Computed properties of Mn2Cu2N (P4/mmm)

This crystal was derived from Co4N (Pm-3m) by replacing Co by Cu, then replacing 50% of the Cu by Mn in an ordered pattern.

Method
Structure relaxed by PBEsol in the program VASP. Also run on that structure: MGGAC (VASP). Relaxed separately: the machine-learned potential MACE-MPA-0.

Computing times, on virtual CPUs of a shared Intel Xeon server
Method | k-points | One run
PBEsol (VASP) | 9×9×9 | not given
MGGAC (VASP) | 9×9×9 | not given
r2SCAN (GPAW) | 9×9×9 | 4.4 min on 8 CPUs
MACE-MPA-0 | n/a | under 1 s on 1 CPU
PBEsol+DMFT (w2dynamics) | 16×16×16 | not given
One run is the wall time to compute the 5-atom cell from scratch, at fixed geometry with those k-points, plus any analysis of its bands, orbitals and charges, which differs between methods. DMFT's k-points and times are for primitive cells, which can have fewer atoms, and one run covers its bands and all the iterations of its loop.

The formation energy's elemental references include antiferromagnetic fcc Mn. The anisotropy is the energy with the spins across an axis, as a mean over such directions, less that with them along it. Here that axis is the crystal's main axis of symmetry. It is the spin-orbit part alone, with no dipolar or shape energy, for a perfectly ordered crystal at 0 K, from the magnetic force theorem on a finer k-mesh than the one listed (in the first method, 17×17×17). In tests on 17 metals, PBEsol gave the measured sign for 16, but came within a factor of two for only 10. MGGAC is a meta-GGA whose exchange comes from a model hole and depends on the kinetic energy density alone. The spins were started parallel, and another order may lie lower.

Structure
The crystal is tetragonal (P4/mmm). Its primitive cell in POSCAR format:
Mn2Cu2N
1.0
0 0 -3.8553
0 -3.8553 0
-3.751 0 0
N Mn Cu
1 2 2
Direct
0.5 0.5 0.5
0 0 0
0.5 0.5 0
0.5 0 0.5
0 0.5 0.5

Stability
At 0 K, PBEsol finds no imaginary vibration at the zone centre. In PBEsol it is unstable against its elements.

Properties
Formation energy (eV/atom): PBEsol gives 0.224, MACE-MPA-0 gives 0.150
Spin moment per atom (μB): PBEsol gives 1.20, MGGAC gives 1.45
Volume per atom (Å³): PBEsol gives 11.15, MACE-MPA-0 gives 11.73
Magnetocrystalline anisotropy (positive for an easy axis), in meV/atom: PBEsol gives 0.065

It has no band gap in PBEsol, and the states at the Fermi level are mainly Mn d. In GPAW, PBEsol gives a formation energy of 0.283 eV/atom. The hybrid HSE06 in the program VASP has no result, as it failed a test of convergence. Dynamical mean-field theory (PBEsol+DMFT in w2dynamics; U = 6.8 eV and J = 0.76 eV on Mn d; a static U of 6 eV on N p) describes the paramagnet at 600 K. Such results depend on U and J, and some true Mott insulators stay metals. The paramagnet is a bad metal, in which d electrons of Mn scatter too strongly to form quasiparticles, so it has no mass enhancement. It has unscreened d moments of up to 3.7 μB.